Relaxed structures: ZnSe

Hydrostatic pressure was applied to ZnSe. The atoms and the lattice relaxed at each pressure.

ZnSe (F-43m), relaxed in PBEsol+SOC (VASP):
{"group": "F-43m", "cell": {"a": 5.64}, "sites": [["Se", "4d", 0.25, 0.25, 0.75], ["Zn", "4a", 0, 0, 0]]}

ZnSe (F-43m), at 0.5 GPa, relaxed in PBEsol+SOC (VASP):
{"group": "F-43m", "cell": {"a": 5.626}, "sites": [["Se", "4d", 0.25, 0.25, 0.75], ["Zn", "4a", 0, 0, 0]]}

ZnSe (F-43m), at 0.5 GPa, relaxed in r2SCAN+D3(BJ) (VASP):
{"group": "F-43m", "cell": {"a": 5.624}, "sites": [["Se", "4d", 0.25, 0.25, 0.75], ["Zn", "4a", 0, 0, 0]]}

ZnSe (F-43m), at 1 GPa, relaxed in PBEsol+SOC (VASP):
{"group": "F-43m", "cell": {"a": 5.613}, "sites": [["Se", "4d", 0.25, 0.25, 0.75], ["Zn", "4a", 0, 0, 0]]}

ZnSe (F-43m), at 1 GPa, relaxed in r2SCAN+D3(BJ) (VASP):
{"group": "F-43m", "cell": {"a": 5.61}, "sites": [["Se", "4d", 0.25, 0.25, 0.75], ["Zn", "4a", 0, 0, 0]]}

ZnSe (F-43m), at 2 GPa, relaxed in PBEsol+SOC (VASP):
{"group": "F-43m", "cell": {"a": 5.587}, "sites": [["Se", "4d", 0.25, 0.25, 0.75], ["Zn", "4a", 0, 0, 0]]}

ZnSe (F-43m), at 2 GPa, relaxed in r2SCAN+D3(BJ) (VASP):
{"group": "F-43m", "cell": {"a": 5.586}, "sites": [["Se", "4d", 0.25, 0.25, 0.75], ["Zn", "4a", 0, 0, 0]]}
